Relaxed structures: MgZnO2

The amount of Ga in MgZnO2 was varied, by putting it in place of one Zn atom (site 1 of 2) in cells of 32 and 16 atoms. In each cell the atoms and the lattice relaxed.

Ga substituting for Zn (site 1 of 2) in MgZnO2 (P3m1), 12.5% Ga, relaxed in PBEsol (VASP):
{"group": "P3m1", "cell": {"a": 6.535, "c": 10.352}, "sites": [["Ga", "1c", "2/3", "1/3", 0.2508], ["Mg", "1a", 0, 0, 0.0012], ["Mg", "1c", "2/3", "1/3", 0.7504], ["Mg", "3d", 0.002, 0.501, 0.0022], ["Mg", "3d", 0.1666, 0.3332, 0.753], ["O", "1a", 0, 0, 0.3078], ["O", "1a", 0, 0, 0.8104], ["O", "1c", "2/3", "1/3", 0.0667], ["O", "1c", "2/3", "1/3", 0.5587], ["O", "3d", 0.1665, 0.333, 0.0558], ["O", "3d", 0.167, 0.334, 0.5604], ["O", "3d", 0.5009, 0.0019, 0.8117], ["O", "3d", 0.5065, 0.013, 0.3038], ["Zn", "1a", 0, 0, 0.501], ["Zn", "3d", 0.0012, 0.5006, 0.5021], ["Zn", "3d", 0.165, 0.33, 0.2477]]}

Ga substituting for Zn (site 1 of 2) in MgZnO2 (P3m1), 25% Ga, relaxed in PBEsol (VASP):
16
Lattice="1.645 -2.8492 0 -3.29 0 0 0 0 -20.6222" pbc="T T T"
Mg 0 -1.899 -20.614
O 0 -1.899 -18.67
Mg 0 0 -18
O 0 0 -16.039
Zn 0 -1.899 -15.4
O 0 -1.899 -13.409
Zn 0 0 -12.852
O 0 0 -10.842
Mg 0 -1.899 -10.366
O 0 -1.899 -8.361
Mg 0 0 -7.854
O 0 0 -5.83
Zn 0 -1.899 -5.301
O 0 -1.899 -3.144
Ga 0 0 -2.59
O 0 0 -0.642
